Relaxed structures: Pt5Ni4

The outermost plane of Ni on both faces of a (001) film of Pt5Ni4 was replaced by Cu, Ir or Au. The film has 9 atoms in its cell. They relaxed, at the in-plane lattice that an earlier step gave it.

A (001) film of Pt5Ni4, about 8 Å thick ({210} on the underlying cubic axes), spin-polarized, relaxed in PBEsol:
9
Lattice="4.5984 0 0 -1.5062 3.4035 0 0 0 19.712" pbc="T T F"
Ni 3.76 1.664 6.738
Pt 1.539 2.716 7.289
Pt 0.729 0.323 8.121
Ni 3.05 1.35 9.048
Pt 0.762 2.372 9.856
Ni 3.073 3.395 10.664
Pt 2.302 1.019 11.591
Pt -0.014 2.029 12.423
Ni 2.364 3.081 12.974

A (001) film of Pt5Ni4, about 8 Å thick ({210} on the underlying cubic axes), with Cu for the outermost Ni, spin-polarized, relaxed in PBEsol:
9
Lattice="4.5984 0 0 -1.5062 3.4035 0 0 0 19.2354" pbc="T T F"
Cu 3.814 1.688 6.397
Pt 1.579 2.734 7.067
Pt 0.761 0.337 7.885
Ni 3.065 1.356 8.797
Pt 0.762 2.372 9.618
Ni 3.059 3.389 10.439
Pt 2.27 1.005 11.35
Pt -0.054 2.011 12.168
Cu 2.31 3.057 12.838

A (001) film of Pt5Ni4, about 8 Å thick ({210} on the underlying cubic axes), with Ir for the outermost Ni, spin-polarized, relaxed in PBEsol:
9
Lattice="4.5984 0 0 -1.5062 3.4035 0 0 0 19.2354" pbc="T T F"
Ir 3.72 1.646 6.358
Pt 1.438 2.671 6.899
Pt 0.668 0.296 7.942
Ni 3.012 1.333 8.777
Pt 0.762 2.372 9.618
Ni 0.02 0.009 10.458
Pt 2.363 1.046 11.293
Pt 0.087 2.074 12.337
Ir 2.404 3.099 12.877

A (001) film of Pt5Ni4, about 8 Å thick ({210} on the underlying cubic axes), with Au for the outermost Ni, spin-polarized, relaxed in PBEsol:
9
Lattice="4.5984 0 0 -1.5062 3.4035 0 0 0 19.2354" pbc="T T F"
Au 3.836 1.698 6.074
Pt 1.567 2.729 7.04
Pt 0.753 0.333 7.921
Ni 3.073 1.36 8.781
Pt 0.762 2.372 9.618
Ni 3.051 3.385 10.454
Pt 2.278 1.008 11.314
Pt -0.042 2.016 12.195
Au 2.287 3.047 13.161
